Computed properties of TiCoCu (Cmcm)

The starting structure is a calculated one from the Alexandria database (agm005654784).

PBEsol: plane-wave DFT (GPAW), gave the structure
MACE-MPA-0: machine-learned potential, relaxed for itself

Computing times, on virtual CPUs of a shared Intel Xeon server
Method | k-points | One run
PBEsol (GPAW) | 12×10×12 | 3.1 min on 8 CPUs
r2SCAN (Quantum ESPRESSO) | 12×10×12 | not given
mBEEF (VASP) | 12×10×12 | not given
RPA@PBEsol (VASP) | n/a | not given
MACE-MPA-0 | n/a | under 1 s on 1 CPU
PBEsol+DMFT (w2dynamics) | 12×10×12 | not given
One run is the wall time to compute the 6-atom cell from scratch, at fixed geometry with those k-points, plus any analysis of its bands, orbitals and charges, which differs between methods. The RPA's time for a cell covers about twenty starts of its program, on the primitive cell and several k-meshes, which count as one run. DMFT's k-points and times are for primitive cells, which can have fewer atoms, and one run covers its bands and all the iterations of its loop.

The properties listed below are for a state with no moment on Co. The density of states is a broadened average over interpolated bands, and can be 20% or more from the value at the Fermi level itself.

The crystal is orthorhombic (Cmcm). Its primitive cell in POSCAR format:
TiCoCu
1.0
3.0177 0 0
0 0 3.8977
1.5088 -6.2334 0
Ti Co Cu
2 2 2
Direct
0.0887 0.75 0.8225
0.9113 0.25 0.1775
0.4269 0.75 0.1463
0.5731 0.25 0.8537
0.76 0.75 0.48
0.24 0.25 0.52

Property | Method and value
Formation energy (eV/atom) | PBEsol gives −0.284, MACE-MPA-0 gives −0.265
Volume per atom (Å³) | PBEsol gives 12.22, MACE-MPA-0 gives 12.82
Bulk modulus (GPa) | MACE-MPA-0 gives 148
Density of states at E_F (states/eV per atom) | PBEsol gives 0.43

It has no band gap in PBEsol, and the states at the Fermi level are mainly Co d and Ti d. The force field EAM has no result, as it relaxes the crystal to another structure. Dynamical mean-field theory (PBEsol+DMFT in w2dynamics; U = 7.3 eV and J = 0.88 eV on Co d; U = 3.7 eV and J = 0.57 eV on Ti d) describes the paramagnet at 600 K. Such results depend on U and J. The paramagnet is a Fermi liquid. It has a mass enhancement of 1.3 and no large unscreened d moment.

At 0 K, MACE-MPA-0 finds no imaginary vibration in a supercell of 24 atoms. The RPA's numerical error is about 5 meV per atom in a crystal with a clear gap and 15 in one without (40 in a magnetic metal), or at times three times that, so it doesn't resolve smaller differences. Its formation energies count from magnetic elements whose own energies can be 0.1 to 0.2 eV per atom off. In RPA@PBEsol (VASP), at the PBEsol geometry and so with some strain energy, this crystal's formation energy from the elements is −0.215 eV/atom, and another structure, of space group I4mm, lies 38 meV/atom higher.